Relaxed structures: Ti2TaAl5

One point defect at a time was put into Ti2TaAl5: Ta-on-Ti antisite (next to 12 Al); Ta vacancy. The perfect cell has 32 atoms. Its lattice was held, and the atoms relaxed.

A neutral Ta-on-Ti antisite (next to 12 Al) in Ti2TaAl5 (P4/mmm), 32-atom cell, relaxed in PBEsol (VASP):
{"group": "I4/mmm", "cell": {"a": 7.816, "c": 16.508}, "sites": [["Al", "8h", 0.2491, 0.2491, 0.5], ["Al", "16n", 0, 0.2489, 0.1265], ["Al", "16n", 0, 0.2512, 0.3742], ["Ta", "2a", 0, 0, 0], ["Ta", "4d", 0, 0.5, 0.25], ["Ta", "4e", 0, 0, 0.2522], ["Ti", "2b", 0, 0, 0.5], ["Ti", "4c", 0, 0.5, 0], ["Ti", "8f", 0.25, 0.25, 0.25]]}
